Crystal record: HoFe4As12 (Im-3)

The starting structure is that of LaFe4As12 (Im-3), with La replaced by Ho.

Method
VASP relaxed the atoms and the lattice in PBE, with PBE PAW potentials (Fe_pv, As, Ho_3), a 520 eV cutoff, Gaussian smearing of 0.1 eV and 5×5×5 k-points along the computed cell's own vectors. The spins are collinear and spin–orbit coupling is left out, so no moment has an orbital part. An atom's moment is the part within a sphere round it, so the atoms' moments needn't add up to the cell's. In a test, a search of spin orders like the one below ended with antiparallel spins for three in four known antiferromagnets, and with parallel ones for seven in eight ferromagnets.

Computing times, on virtual CPUs of a shared server
Method | k-points | Work | Runs | Total CPU time
PBE (VASP) | 5×5×5 | 1 cell of 17 atoms, relaxed | 4 | 1.7 h
A total includes any relaxation, mostly from another method's geometry, and further runs for band edges, spin states, other properties or references, whose cells and meshes can differ.

The 4f electrons of Ho are frozen in the core, as in Ho³⁺, so no computed moment includes theirs. By Hund's rules the free ion has 10 μB, from spin and orbit together, and a crystal's field can lower that. The PBE formation energy is against the pure elements, each relaxed by the same method, and has no fitted corrections. In a test on known compounds, such values lay typically 0.05 eV per atom from measured enthalpies, and over 0.18 in one case of ten. It doesn't show whether the crystal is stable against other compounds.

Results
Property | Method and value
Net spin moment of the 17-atom cell, without the 4f electrons of Ho | PBE gives 0.90 μB
Formation energy | PBE gives −0.350 eV/atom
Volume | PBE gives 17.01 Å³ per atom

In PBE the state given has parallel spins, and no gap or one of under 0.1 eV. Its spins started with sizes of 3 μB on Fe. The crystal was first relaxed from a start with parallel spins, and two other patterns of signs were then tried at that geometry. The first state is the one given. The nearest other had no atom with a moment of 0.1 μB or more, with a net moment of 0.00 μB for this cell, and lay 4 meV per atom of Fe above it. So small a difference leaves the true order open. The relaxation kept the symmetry of the atoms and their starting spins. Any distortions of under 0.02 Å were then averaged out.

Structure
The crystal is cubic (Im-3). Its 17-atom cell in extended XYZ format, in Å:
17
Lattice="-4.1655 4.1655 4.1655 4.1655 -4.1655 4.1655 4.1655 4.1655 -4.1655" pbc="T T T"
Fe 2.083 2.083 -2.083
Fe -2.083 2.083 2.083
Fe 2.083 -2.083 2.083
Fe 2.083 2.083 2.083
As 5.49 0 1.292
As -1.324 4.165 2.873
As 1.292 5.49 0
As 4.165 2.873 1.324
As 2.873 1.324 4.165
As 0 1.292 2.841
As 2.873 -1.324 4.165
As 4.165 2.873 -1.324
As 0 1.292 5.49
As 1.292 2.841 0
As 1.324 4.165 2.873
As 2.841 0 1.292
Ho 0 0 0

Spin moments in μB, without the 4f electrons of Ho, in the same order of atoms:
PBE: 0.26 0.26 0.26 0.26 0.00 0.00 0.00 0.00 0.00 0.00 0.00 0.00 0.00 0.00 0.00 0.00 −0.06